Relaxed structures: MgZnSi2O6

The amount of Ga in MgZnSi2O6 was varied, by putting it in place of one Si atom (site 2 of 2) in cells of 70, 40 and 20 atoms. In each cell the atoms and the lattice relaxed.

Ga substituting for Si (site 2 of 2) in MgZnSi2O6 (R3), 7.14% Ga, spin-polarized, relaxed in PBE (VASP):
{"group": "R3", "cell": {"a": 12.748, "c": 13.863}, "sites": [["Ga", "3a", 0, 0, 0.1492], ["Mg", "3a", 0, 0, 0.3566], ["Mg", "9b", 0.0503, 0.8076, 0.0275], ["Mg", "9b", 0.1436, 0.428, 0.3604], ["O", "9b", 0.0151, 0.3335, 0.2418], ["O", "9b", 0.0169, 0.6811, 0.4291], ["O", "9b", 0.0242, 0.1328, 0.2441], ["O", "9b", 0.041, 0.4799, 0.4327], ["O", "9b", 0.0428, 0.4581, 0.7643], ["O", "9b", 0.051, 0.1619, 0.574], ["O", "9b", 0.064, 0.4908, 0.096], ["O", "9b", 0.0658, 0.1388, 0.9095], ["O", "9b", 0.122, 0.746, 0.5738], ["O", "9b", 0.1291, 0.0959, 0.764], ["O", "9b", 0.1442, 0.7817, 0.908], ["O", "9b", 0.1579, 0.0852, 0.0891], ["O", "9b", 0.1581, 0.109, 0.429], ["O", "9b", 0.1609, 0.7592, 0.241], ["Si", "3a", 0, 0, 0.8413], ["Si", "9b", 0.0459, 0.8094, 0.8261], ["Si", "9b", 0.0473, 0.8098, 0.5059], ["Si", "9b", 0.1393, 0.4237, 0.8406], ["Si", "9b", 0.1438, 0.4308, 0.1584], ["Zn", "3a", 0, 0, 0.6304], ["Zn", "9b", 0.0484, 0.8108, 0.2937], ["Zn", "9b", 0.147, 0.4308, 0.632]]}

Ga substituting for Si (site 2 of 2) in MgZnSi2O6 (R3), 12.5% Ga, spin-polarized, relaxed in PBE (VASP):
{"group": "R3", "cell": {"a": 9.671, "c": 13.852}, "sites": [["Ga", "3a", 0, 0, 0.1492], ["Mg", "3a", 0, 0, 0.3549], ["Mg", "9b", 0.0035, 0.5027, 0.361], ["O", "9b", 0.0048, 0.3109, 0.5735], ["O", "9b", 0.0073, 0.8147, 0.5758], ["O", "9b", 0.0197, 0.668, 0.0981], ["O", "9b", 0.0249, 0.8519, 0.2438], ["O", "9b", 0.0319, 0.194, 0.0886], ["O", "9b", 0.1555, 0.4864, 0.098], ["O", "9b", 0.1613, 0.0168, 0.7634], ["O", "9b", 0.172, 0.1435, 0.9087], ["Si", "3a", 0, 0, 0.841], ["Si", "9b", 0.0003, 0.499, 0.1591], ["Si", "9b", 0.1675, 0.8297, 0.1737], ["Zn", "3a", 0, 0, 0.6307], ["Zn", "9b", 0.0022, 0.5001, 0.6308]]}

Ga substituting for Si (site 2 of 2) in MgZnSi2O6 (R3), 25% Ga, spin-polarized, relaxed in PBE (VASP):
20
Lattice="-4.8735 0 0 2.4367 -4.2205 0 2.4367 -1.4068 9.2365" pbc="T T T"
Mg -2.437 -1.407 0.312
O 0.7 -4.04 1.291
O -1.412 -2.807 1.291
O 0.712 -1.594 1.291
Ga 2.437 -4.221 2.095
Si 0 -2.814 2.443
O -0.895 -4.008 3.414
O 1.482 -2.992 3.414
O -0.587 -1.441 3.414
Zn -2.437 -1.407 4.09
Mg 2.437 -4.221 4.978
O 0.624 -4.265 5.959
O -1.569 -2.629 5.959
O 0.945 -1.547 5.959
Si 0 -2.814 6.797
Si -2.437 -1.407 7.017
O -0.583 -4.179 7.953
O 1.474 -2.636 7.953
O -0.891 -1.626 7.953
Zn 2.437 -4.221 8.783
